Relaxed structures: BeAg2SiSe4

In BeAg2SiSe4, a fraction x of the Ag atoms was replaced by Na. Every composition used one cell of 8 atoms with 2 of these sites, and the atoms and the lattice relaxed.

BeAg2SiSe4 (I-4), relaxed in LDA (VASP):
{"group": "I-4", "cell": {"a": 5.731, "c": 10.32}, "sites": [["Ag", "2a", 0, 0, 0], ["Ag", "2d", 0, 0.5, 0.75], ["Be", "2b", 0, 0, 0.5], ["Se", "8g", 0.2029, 0.2453, 0.3791], ["Si", "2c", 0, 0.5, 0.25]]}

BeAg2SiSe4 (I-4), relaxed in SCAN+rVV10 (VASP):
{"group": "I-4", "cell": {"a": 5.864, "c": 10.224}, "sites": [["Ag", "2a", 0, 0, 0], ["Ag", "2d", 0, 0.5, 0.75], ["Be", "2b", 0, 0, 0.5], ["Se", "8g", 0.1966, 0.2478, 0.3784], ["Si", "2c", 0, 0.5, 0.25]]}

BeNaAgSiSe4 (I-4), relaxed in LDA (VASP):
{"group": "I-4", "cell": {"a": 5.999, "c": 9.698}, "sites": [["Ag", "2d", 0, 0.5, 0.75], ["Be", "2b", 0, 0, 0.5], ["Na", "2a", 0, 0, 0], ["Se", "8g", 0.1905, 0.2387, 0.3757], ["Si", "2c", 0, 0.5, 0.25]]}

BeNaAgSiSe4 (I-4), relaxed in SCAN+rVV10 (VASP):
{"group": "I-4", "cell": {"a": 6.122, "c": 9.608}, "sites": [["Ag", "2d", 0, 0.5, 0.75], ["Be", "2b", 0, 0, 0.5], ["Na", "2a", 0, 0, 0], ["Se", "8g", 0.1859, 0.2429, 0.3761], ["Si", "2c", 0, 0.5, 0.25]]}

BeNa2SiSe4 (I-4), relaxed in LDA (VASP):
{"group": "I-4", "cell": {"a": 6.444, "c": 8.563}, "sites": [["Be", "2b", 0, 0, 0.5], ["Na", "2a", 0, 0, 0], ["Na", "2d", 0, 0.5, 0.75], ["Se", "8g", 0.1752, 0.2511, 0.3852], ["Si", "2c", 0, 0.5, 0.25]]}
